Monoclinic Hf5TiSi6 from first principles

This crystal was derived from TiSi (Cmcm) by replacing 83.3% of the Ti by Hf in an ordered pattern.

Structure relaxed by r2SCAN in our DFT code. Relaxed separately: the machine-learned potential SevenNet-0.

Computing times, on virtual CPUs of a shared AMD EPYC server
Method | k-points | One run
r2SCAN (our DFT code) | 6×5×5 | 2.5 min on 1 CPU
LAK (VASP) | 6×5×5 | not given
SevenNet-0 | n/a | under 1 s on 1 CPU
PBEsol+DMFT (w2dynamics) | 8×6×6 | not given
One run is the wall time to compute the 12-atom cell from scratch, at fixed geometry with those k-points, plus any analysis of its bands, orbitals and charges, which differs between methods. DMFT's k-points and times are for primitive cells, which can have fewer atoms, and one run covers its bands and all the iterations of its loop.

The density of states is a broadened average over interpolated bands, and can be 20% or more from the value at the Fermi level itself.

Formation energy (eV/atom): r2SCAN gives −0.833, SevenNet-0 gives −0.826
Volume per atom (Å³): r2SCAN gives 16.56, SevenNet-0 gives 16.84
Bulk modulus (GPa): r2SCAN gives 159, SevenNet-0 gives 155
Density of states within 0.4 eV of E_F (states/eV per atom): r2SCAN gives 0.32
Shear modulus (GPa): r2SCAN gives 101, SevenNet-0 gives 59
Debye temperature from elasticity (K): r2SCAN gives 427, SevenNet-0 gives 331

It has no band gap in r2SCAN, and the states at the Fermi level are mainly Hf d and Ti d. Dynamical mean-field theory (PBEsol+DMFT in w2dynamics; U = 3.7 eV and J = 0.57 eV on Ti d) describes the paramagnet at 600 K. Such results depend on U and J. The paramagnet is a Fermi liquid. It has a mass enhancement of 1.0 and no large unscreened d moment.

At 0 K, PBEsol in our DFT code finds no imaginary vibration at the zone centre. Its r2SCAN energy of mixing from TiSi and HfSi in the Cmcm structure is +12 meV/atom.

The crystal is monoclinic (C2). Its primitive cell in fractional coordinates:
a, b, c = 5.221, 6.385, 6.385 Å; α, β, γ = 99.31°, 77.9°, 77.9°
Si 0.9113 0.5003 0.3423
Si 0.25 0.8311 0.6689
Si 0.5887 0.1577 0.9997
Si 0.75 0.1673 0.3327
Si 0.0809 0.5078 0.6624
Si 0.4191 0.8376 0.9922
Hf 0.9176 0.7707 0.063
Hf 0.25 0.1042 0.3958
Hf 0.5824 0.437 0.7293
Hf 0.0838 0.231 0.9388
Hf 0.4162 0.5612 0.269
Ti 0.75 0.8941 0.6059